Relaxed structures: TaAs2

The outermost plane of As on both faces of a (101) film of TaAs2 was replaced by Si, P or Ge. The film has 9 atoms in its cell. They relaxed, at the in-plane lattice that an earlier step gave it.

A (101) film of TaAs2, about 10 Å thick, relaxed in PBEsol:
9
Lattice="3.3933 0 0 -1.6967 4.572 0 0 0 21.4321" pbc="T T F"
As 0 4.239 6.434
Ta 0 1.239 7.787
As 1.697 3.208 8.391
As 1.697 0.654 9.709
Ta 0 2.518 10.716
As 1.697 4.383 11.723
As 1.697 1.829 13.041
Ta 0 3.798 13.645
As 0 0.798 14.998

A (101) film of TaAs2, about 10 Å thick, relaxed in r2SCAN:
9
Lattice="3.3933 0 0 -1.6967 4.572 0 0 0 21.4321" pbc="T T F"
As 0 4.298 6.346
Ta 0 1.232 7.769
As 1.697 3.204 8.312
As 1.697 0.667 9.702
Ta 0 2.518 10.716
As 1.697 4.369 11.73
As 1.697 1.832 13.121
Ta 0 3.805 13.663
As 0 0.739 15.086

A (101) film of TaAs2, about 10 Å thick, with Si for the outermost As, relaxed in PBEsol:
9
Lattice="3.3933 0 0 -1.6967 4.572 0 0 0 21.5636" pbc="T T F"
Si 0 3.905 6.663
Ta 0 1.249 7.807
As 1.697 3.169 8.482
As 1.697 0.642 9.747
Ta 0 2.518 10.782
As 1.697 4.395 11.817
As 1.697 1.868 13.082
Ta 0 3.788 13.757
Si 0 1.132 14.901

A (101) film of TaAs2, about 10 Å thick, with Si for the outermost As, relaxed in r2SCAN:
9
Lattice="3.3933 0 0 -1.6967 4.572 0 0 0 21.5636" pbc="T T F"
Si 0 3.9 6.602
Ta 0 1.245 7.786
As 1.697 3.172 8.414
As 1.697 0.653 9.739
Ta 0 2.518 10.782
As 1.697 4.384 11.824
As 1.697 1.865 13.15
Ta 0 3.791 13.777
Si 0 1.137 14.962

A (101) film of TaAs2, about 10 Å thick, with P for the outermost As, relaxed in PBEsol:
9
Lattice="3.3933 0 0 -1.6967 4.572 0 0 0 21.5636" pbc="T T F"
P 0 4.306 6.633
Ta 0 1.205 7.836
As 1.697 3.202 8.451
As 1.697 0.65 9.786
Ta 0 2.518 10.782
As 1.697 4.387 11.778
As 1.697 1.835 13.113
Ta 0 3.832 13.728
P 0 0.731 14.93

A (101) film of TaAs2, about 10 Å thick, with P for the outermost As, relaxed in r2SCAN:
9
Lattice="3.3933 0 0 -1.6967 4.572 0 0 0 21.5636" pbc="T T F"
P 0 4.368 6.546
Ta 0 1.2 7.817
As 1.697 3.2 8.378
As 1.697 0.664 9.782
Ta 0 2.518 10.782
As 1.697 4.373 11.782
As 1.697 1.837 13.186
Ta 0 3.837 13.746
P 0 0.668 15.017

A (101) film of TaAs2, about 10 Å thick, with Ge for the outermost As, relaxed in PBEsol:
9
Lattice="3.3933 0 0 -1.6967 4.572 0 0 0 21.5636" pbc="T T F"
Ge 0 3.934 6.537
Ta 0 1.273 7.836
As 1.697 3.185 8.465
As 1.697 0.648 9.75
Ta 0 2.518 10.782
As 1.697 4.389 11.813
As 1.697 1.852 13.098
Ta 0 3.764 13.727
Ge 0 1.103 15.027

A (101) film of TaAs2, about 10 Å thick, with Ge for the outermost As, relaxed in r2SCAN:
9
Lattice="3.3933 0 0 -1.6967 4.572 0 0 0 21.5636" pbc="T T F"
Ge 0 3.942 6.474
Ta 0 1.269 7.822
As 1.697 3.186 8.398
As 1.697 0.659 9.743
Ta 0 2.518 10.782
As 1.697 4.378 11.82
As 1.697 1.851 13.165
Ta 0 3.768 13.742
Ge 0 1.095 15.089
